Crystal record: Ag5NiSn2 (Pmmn)

The starting structure is that of Ag3Sn (Pmmn), with 1/6 of the Ag replaced by Ni in one ordered arrangement.

How was it computed?
The geometry is from PBEsol (VASP, 450 eV cutoff) under symmetry constraints. Values from the machine-learned potential PET-OMat-S follow a separate relaxation.

Computing times, on virtual CPUs of a shared server
Method | k-points | One run
PBEsol (VASP) | 7×5×3 | 3.8 min on 2 CPUs
PET-OMat-S | n/a | under 1 s on 1 CPU
One run is the wall time to compute the 16-atom cell from scratch, at fixed geometry with those k-points, plus any analysis of its bands, orbitals and charges, which differs between methods.

The density of states is a broadened average over interpolated bands, and can be 20% or more from the value at the Fermi level itself. The properties listed below are for a state with no moment on Ni. The k-mesh alone can make changes of about 3% in the density of states, so its trend here is hardly resolved.

Where are the atoms?
{"space_group": "Pmmn (No. 59, origin choice 1)", "abc_angstrom": [4.651, 5.746, 10.272], "angles": [90, 90, 90], "sites": [["Ni", "2b", 0.5, 0, 0.3241], ["Ag", "2b", 0, 0.5, 0.1641], ["Ag", "4e", 0, 0.2534, 0.9189], ["Ag", "4e", 0, 0.2511, 0.4249], ["Sn", "2a", 0, 0, 0.6683], ["Sn", "2a", 0, 0, 0.1839]]}

What is known of its stability?
At 0 K, PBEsol finds no imaginary vibration at the zone centre.

What does the calculation predict?
Property | Method and value
Formation energy (eV/atom) | PBEsol gives −0.007, PET-OMat-S gives 0.019
Volume per atom (Å³) | PBEsol gives 17.16, PET-OMat-S gives 18.30
Bulk modulus (GPa) | PET-OMat-S gives 80
Density of states within 0.4 eV of E_F (states/eV per atom) | PBEsol gives 0.39
Highest phonon at Γ (cm⁻¹) | PBEsol gives 179, PET-OMat-S gives 156

It has no band gap in PBEsol.